Relaxed structures: Ni3Sn4

Biaxial strain was applied to Ni3Sn4 in the (100) plane. Positive strain is tensile. The atoms and the rest of the lattice relaxed, so that the only stress is the imposed one.

Ni3Sn4 (C2/m), -1% biaxial strain in the (100) plane, relaxed in PBEsol (VASP):
{"group": "C2/m", "cell": {"a": 12.209, "b": 3.993, "c": 5.137, "beta": 104.86}, "sites": [["Ni", "2a", 0, 0, 0], ["Ni", "4i", 0.2156, 0, 0.336], ["Sn", "4i", 0.0729, 0.5, 0.3137], ["Sn", "4i", 0.1707, 0, 0.8117]]}

Ni3Sn4 (C2/m), -2% biaxial strain in the (100) plane, relaxed in PBEsol (VASP):
{"group": "C2/m", "cell": {"a": 12.311, "b": 3.953, "c": 5.084, "beta": 104.23}, "sites": [["Ni", "2a", 0, 0, 0], ["Ni", "4i", 0.2152, 0, 0.3364], ["Sn", "4i", 0.0734, 0.5, 0.3142], ["Sn", "4i", 0.1704, 0, 0.8127]]}

Ni3Sn4 (C2/m), -3% biaxial strain in the (100) plane, relaxed in PBEsol (VASP):
{"group": "C2/m", "cell": {"a": 12.418, "b": 3.913, "c": 5.032, "beta": 103.52}, "sites": [["Ni", "2a", 0, 0, 0], ["Ni", "4i", 0.2151, 0, 0.3369], ["Sn", "4i", 0.0737, 0.5, 0.3146], ["Sn", "4i", 0.17, 0, 0.8137]]}

Ni3Sn4 (C2/m), -3% biaxial strain in the (100) plane, other dimensions held, relaxed in PBEsol (VASP):
{"group": "C2/m", "cell": {"a": 12.092, "b": 3.913, "c": 5.033, "beta": 104.91}, "sites": [["Ni", "2a", 0, 0, 0], ["Ni", "4i", 0.2154, 0, 0.3352], ["Sn", "4i", 0.0727, 0.5, 0.3149], ["Sn", "4i", 0.1698, 0, 0.8107]]}
